Relaxed structures: Sn

Films of Sn with (110) faces were cut to different thicknesses. Hydrogen caps every broken bond. The in-plane lattice was held at the bulk's, and all atoms relaxed.

The (110) surface of Sn (Fd-3m), 4.7 Å film, hydrogen-capped, relaxed in PBE (Quantum ESPRESSO):
8
Lattice="4.6998 0 0 0 6.6466 0 0 0 18.2038" pbc="T T F"
H 2.35 2.359 6.558
H 0 5.949 6.558
Sn 2.35 3.356 7.983
Sn 0 4.952 7.983
Sn 0 0.033 10.221
Sn 2.35 1.628 10.221
H 2.35 2.626 11.646
H 0 5.682 11.646

The (110) surface of Sn (Fd-3m), 7.0 Å film, hydrogen-capped, relaxed in PBE (Quantum ESPRESSO):
10
Lattice="4.6998 0 0 0 6.6466 0 0 0 20.5499" pbc="T T F"
H 2.35 2.352 6.562
H 0 5.956 6.562
Sn 2.35 3.35 7.989
Sn 0 4.958 7.989
Sn 0 0.008 10.275
Sn 2.35 1.653 10.275
Sn 2.35 3.35 12.561
Sn 0 4.958 12.561
H 2.35 2.352 13.988
H 0 5.956 13.988

The (110) surface of Sn (Fd-3m), 9.4 Å film, hydrogen-capped, relaxed in PBE (Quantum ESPRESSO):
12
Lattice="4.6998 0 0 0 6.6466 0 0 0 22.896" pbc="T T F"
H 2.35 2.352 6.561
H 0 5.957 6.561
Sn 2.35 3.35 7.99
Sn 0 4.958 7.99
Sn 0 0.004 10.285
Sn 2.35 1.657 10.285
Sn 2.35 3.328 12.611
Sn 0 4.981 12.611
Sn 0 0.027 14.906
Sn 2.35 1.635 14.906
H 2.35 2.633 16.335
H 0 5.675 16.335

The (110) surface of Sn (Fd-3m), 11.7 Å film, hydrogen-capped, relaxed in PBE (Quantum ESPRESSO):
14
Lattice="4.6998 0 0 0 6.6466 0 0 0 25.242" pbc="T T F"
H 2.35 2.35 6.557
H 0 5.959 6.557
Sn 2.35 3.35 7.985
Sn 0 4.958 7.985
Sn 0 0.003 10.284
Sn 2.35 1.659 10.284
Sn 2.35 3.322 12.621
Sn 0 4.986 12.621
Sn 0 0.003 14.958
Sn 2.35 1.659 14.958
Sn 2.35 3.35 17.257
Sn 0 4.958 17.257
H 2.35 2.35 18.685
H 0 5.959 18.685
